Monoclinic IrFe5 from first principles

IrFe5 was derived from IrNi5 (C2/m) by replacing Ni by Fe.

Method
Structure relaxed by PBEsol in the program Quantum ESPRESSO. Relaxed separately: the machine-learned potential PET-OMat-S and r2SCAN (VASP).

Computing times, on virtual CPUs of a shared Intel Xeon server
Method | k-points | One run
PBEsol (Quantum ESPRESSO) | 12×12×8 | 2.9 min on 8 CPUs
r2SCAN-L (VASP) | 12×12×8 | not given
r2SCAN (VASP) | 12×12×8 | not given
PET-OMat-S | n/a | under 1 s on 1 CPU
One run is the wall time to compute the 6-atom cell from scratch, at fixed geometry with those k-points, plus any analysis of its bands, orbitals and charges, which differs between methods.

The properties listed below are for a state with no moment on Fe. The density of states is a broadened average over interpolated bands, and can be 20% or more from the value at the Fermi level itself.

Structure
The crystal is monoclinic (C2/m). Its primitive cell in extended XYZ format, in Å:
6
Lattice="-1.2525 -1.7382 -3.6981 -1.2525 1.7382 -3.6981 4.9526 0 -0.0149" pbc="T T T"
Fe 0 0 0
Fe -0.062 0 -2.44
Fe 2.51 0 -4.971
Fe 2.522 0 -2.476
Fe -0.074 0 -4.935
Ir 2.476 0 -0.007

Stability
At 0 K, PET-OMat-S finds no imaginary vibration in a supercell of 48 atoms. In PBEsol it is unstable against its elements.

Properties
Formation energy (eV/atom): PBEsol gives 0.051, PET-OMat-S gives 0.044, r2SCAN gives 0.594
Volume per atom (Å³): PBEsol gives 10.62, PET-OMat-S gives 11.74, r2SCAN gives 10.74
Bulk modulus (GPa): PET-OMat-S gives 119
Density of states at E_F (states/eV per atom): PBEsol gives 1.50, r2SCAN gives 1.48

It has no band gap in PBEsol, and the states at the Fermi level are mainly Fe d.